Computed properties of ZnPbSn2P3Sb (P1)

ZnPbSn2P3Sb was built from Zn2Sn2P3Sb (C2) by replacing 50% of the Zn by Mg in an ordered pattern, then replacing Mg by Pb.

We optimised the atoms and lattice with plane-wave r2SCAN in our DFT code. For comparison we relaxed it with the hybrid HSE06 (our DFT code) and PBEsol (our DFT code).

Computing times, on virtual CPUs of a shared AMD EPYC server
Method | k-points | One run
r2SCAN (our DFT code) | 8×7×7 | 6.5 min on 2 CPUs
r2SCAN (VASP) | 8×7×7 | not given
PBEsol (our DFT code) | 8×7×7 | 4.5 min on 1 CPU
LAK (VASP) | 8×7×7 | not given
HSE06 (our DFT code) | 8×7×7 | 2.9 min on 16 CPUs
PBE0 (our DFT code) | 3×3×3 | 2.3 min on 1 CPU
One run is the wall time to compute the 8-atom cell from scratch, at fixed geometry with those k-points, plus any analysis of its bands, orbitals and charges, which differs between methods. Semilocal runs correct the energies, forces and stresses of PBE0 (our DFT code) for a coarse k-mesh, and a single run's time leaves them out.

Spin-orbit coupling is left out of the properties listed below, though the crystal holds Pb and Sb. The formation energy's elemental references include orthorhombic P.

data_ZnPbSn2P3Sb
_symmetry_space_group_name_H-M 'P1'
_symmetry_Int_Tables_number 1
_cell_length_a 6.008
_cell_length_b 6.191
_cell_length_c 6.886
_cell_angle_alpha 110.4
_cell_angle_beta 110.03
_cell_angle_gamma 94.67
loop_
_atom_site_label
_atom_site_fract_x
_atom_site_fract_y
_atom_site_fract_z
P1 0.7387 0.4486 0.946
P2 0.5824 0.7625 0.5087
P3 0.0253 0.294 0.5046
Pb1 0.1134 0.838 0.3105
Zn1 0.8752 0.1413 0.722
Sn1 0.6546 0.3855 0.2611
Sn2 0.4118 0.6256 0.7496
Sb1 0.2405 0.0046 0.9973

At 0 K, the machine-learned potential PET-OMAD-S finds no imaginary vibration in a supercell of 64 atoms.

Band gap (eV): r2SCAN gives 0.19, HSE06 gives 0.46, PBEsol gives 0.00
Formation energy (eV/atom): r2SCAN gives −0.019, HSE06 gives 0.001, PBEsol gives 0.048
Volume per atom (Å³): r2SCAN gives 27.45, HSE06 gives 27.45, PBEsol gives 26.68
Harmonic-mean electron mass (m_e): HSE06 gives 0.193

PBE0 typically makes a semiconductor's gap 0.5 eV too wide. The hybrid PBE0 in our DFT code disagrees on the band gap, giving 1.09 eV.